Crystal record: BaWGe (P4/nmm)

BaWGe was modelled from BaMnGe (P4/nmm) by replacing Mn by W.

How was it computed?
The geometry is from PBE (VASP, 520 eV cutoff) under symmetry constraints.

Computing times, on virtual CPUs of a shared server
Method | k-points | One run
PBE (VASP) | 9×9×4 | 3.6 min on 1 CPU
One run is the wall time to compute the 6-atom cell from scratch, at fixed geometry with those k-points, plus any analysis of its bands, orbitals and charges, which differs between methods.

The cell's proportions changed by 31% as it relaxed. The density of states is a broadened average over interpolated bands, and can be 20% or more from the value at the Fermi level itself.

What does the calculation predict?
Property | PBE
Formation energy (eV/atom) | −0.126
Volume per atom (Å³) | 29.50
Density of states at E_F (states/eV per atom) | 0.44

It has no band gap in PBE, and the states at the Fermi level are mainly W d. Local-orbital WC in the program SIESTA has no result, as it relaxes the parent to another structure. The machine-learned potential MACE-MPA-0 has no result, as it relaxes the crystal to another structure.

Where are the atoms?
{"space_group": "P4/nmm (No. 129, origin choice 1)", "abc_angstrom": [3.956, 3.956, 11.31], "angles": [90, 90, 90], "sites": [["W", "2a", 0, 0, 0], ["Ge", "2c", 0, 0.5, 0.1578], ["Ba", "2c", 0.5, 0, 0.2975]]}